Tetragonal SrSc3Zn2 from first principles

This crystal was built from SrCa3Zn2 (P4/mmm) by replacing Ca by Sc.

How was it computed?
The geometry is from r2SCAN (our DFT code, 500 eV cutoff) under symmetry constraints. Values from PBEsol (our DFT code) follow a separate relaxation.

Computing times, on virtual CPUs of a shared AMD EPYC server
Method | k-points | One run
r2SCAN (our DFT code) | 11×11×3 | 44 s on 1 CPU
PBEsol (our DFT code) | 11×11×3 | 25 s on 1 CPU
revTPSS (VASP) | 11×11×3 | not given
HSE06 (our DFT code) | 9×9×3 | 58 s on 4 CPUs
HSE03+SOC (our DFT code) | 9×9×3 | 2.7 min on 12 CPUs
One run is the wall time to compute the 6-atom cell from scratch, at fixed geometry with those k-points, plus any analysis of its bands, orbitals and charges, which differs between methods.

The plasma energy is the unscreened one, from the bands' slopes on the Fermi surface, which was sampled on a fine grid of its own, and not on the k-mesh. It is not the plasmon's energy, which is shifted by transitions between bands. Among metals that have been measured, Drude fits to optical data mostly come within 10% of such values for simple and noble metals. They are up to about 40% lower for transition metals and their compounds, and lower still for strongly correlated ones. The mean over directions is a root mean square. The resistivity is only the part that phonons cause in a perfect, ordered crystal, by the Boltzmann equation with harmonic phonons and no thermal expansion. In tests, half of 74 compounds measured 1.1 to 2 times r2SCAN's value, or 1.2 to 2.1 times PBEsol's, in part from their defects. A quarter measured more, carbides often several times as much, and a few about a third less than was computed. With a mean free path under about 3 nm a real metal's resistivity begins to saturate. That is left out, and may be why PBEsol puts titanium's and vanadium's about 25% high. Vanadium's is 60% high in r2SCAN, which makes its coupling too strong. The mean over directions is the inverse of the mean conductivity, and is near a polycrystal's value.

Where are the atoms?
The crystal is tetragonal, P4/mmm (No. 123), with a = 3.377 Å, c = 12.659 Å. Its sites are Sc 1d (1/2, 1/2, 1/2), 2h (1/2, 1/2, 0.2422); Zn 2g (0, 0, 0.3718); Sr 1a (0, 0, 0).

What does the calculation predict?
Method | Formation energy (eV/atom) | Volume per atom (Å³) | Resistivity from phonons at 300 K (mean over directions), in μΩ cm | Drude plasma energy (mean over directions), in eV
r2SCAN | −0.131 | 24.06 | 48.5 | 3.19
PBEsol | −0.111 | 23.07 | 76.6 | 2.78

It has no band gap in r2SCAN, and the states at the Fermi level are mainly Sc d. It has none in HSE06 or HSE03+SOC either.

What is known of its stability?
At 0 K, r2SCAN finds no imaginary vibration in a supercell of 192 atoms.